Relaxed structures: MgSiO3

Films of MgSiO3 with (001) faces were cut to different thicknesses. Each has the bulk's composition, and bare surfaces. The in-plane lattice was held at the bulk's, and all atoms relaxed.

MgSiO3 (Pnma), relaxed in PBE (VASP):
{"group": "Pnma", "cell": {"a": 4.978, "b": 6.976, "c": 4.825}, "sites": [["Mg", "4c", 0.0563, 0.25, 0.9853], ["O", "4c", 0.0352, 0.75, 0.604], ["O", "8d", 0.2015, 0.5538, 0.1963], ["Si", "4b", 0, 0, 0.5]]}

The (001) surface of MgSiO3 (Pnma), 4.8 Å film, relaxed in PBE (VASP):
20
Lattice="4.978 0 0 0 6.9759 0 0 0 17.3068" pbc="T T F"
O 1.063 3.713 6.598
O 1.063 6.751 6.598
Mg 0.233 1.744 6.931
O 2.278 1.744 7.197
Mg 4.917 5.232 7.293
Si 2.286 0.052 7.688
Si 2.286 3.436 7.688
O 2.739 5.232 7.873
O 4.011 0.276 8.069
O 4.011 3.212 8.069
O 1.522 0.276 9.237
O 1.522 3.212 9.237
O 0.25 5.232 9.434
Si 4.775 0.052 9.619
Si 4.775 3.436 9.619
Mg 2.428 5.232 10.014
O 4.767 1.744 10.109
Mg 2.722 1.744 10.376
O 3.552 3.713 10.708
O 3.552 6.751 10.708

The (001) surface of MgSiO3 (Pnma), 7.2 Å film, relaxed in PBE (VASP):
30
Lattice="4.978 0 0 0 6.9759 0 0 0 19.7194" pbc="T T F"
O 0.996 3.576 6.587
O 0.996 6.888 6.587
O 2.727 1.744 6.844
Mg 4.896 1.744 7.048
Mg 4.959 5.232 7.273
Si 2.347 0.133 7.535
Si 2.347 3.355 7.535
O 2.8 5.232 7.613
O 3.984 0.313 8.335
O 3.984 3.175 8.335
O 1.537 0.383 9.03
O 1.537 3.105 9.03
O 0.257 5.232 9.347
Mg 2.282 5.232 9.718
Si 0 0 9.86
Si 0 3.488 9.86
Mg 2.696 1.744 10.001
O 4.721 1.744 10.372
O 3.441 3.871 10.69
O 3.441 6.593 10.69
O 0.994 3.801 11.385
O 0.994 6.663 11.385
O 2.178 1.744 12.106
Si 2.631 3.621 12.184
Si 2.631 6.843 12.184
Mg 0.019 1.744 12.446
Mg 0.082 5.232 12.672
O 2.251 5.232 12.875
O 3.982 0.088 13.133
O 3.982 3.4 13.133

The (001) surface of MgSiO3 (Pnma), 9.7 Å film, relaxed in PBE (VASP):
40
Lattice="4.978 0 0 0 6.9759 0 0 0 22.132" pbc="T T F"
O 0.956 3.577 6.576
O 0.956 6.886 6.576
O 2.696 1.744 6.844
Mg 4.869 1.744 7.026
Mg 4.929 5.232 7.25
Si 2.315 0.104 7.523
Si 2.315 3.384 7.523
O 2.8 5.232 7.558
O 3.954 0.329 8.347
O 3.954 3.159 8.347
O 1.537 0.348 9.021
O 1.537 3.14 9.021
O 0.22 5.232 9.316
Si 4.954 3.494 9.827
Si 4.954 6.97 9.827
Mg 2.783 1.744 9.86
Mg 2.244 5.232 9.89
O 4.785 1.744 10.322
O 3.49 3.87 10.783
O 3.49 6.594 10.783
O 1.001 3.87 11.349
O 1.001 6.594 11.349
O 2.296 1.744 11.81
Mg 4.733 5.232 12.242
Mg 0.294 1.744 12.272
Si 2.464 3.494 12.305
Si 2.464 6.97 12.305
O 2.709 5.232 12.816
O 4.026 0.348 13.111
O 4.026 3.14 13.111
O 1.465 0.329 13.785
O 1.465 3.159 13.785
Si 4.804 0.104 14.609
Si 4.804 3.384 14.609
O 0.311 5.232 14.574
Mg 2.44 5.232 14.882
Mg 2.38 1.744 15.106
O 0.207 1.744 15.288
O 3.445 3.577 15.556
O 3.445 6.886 15.556
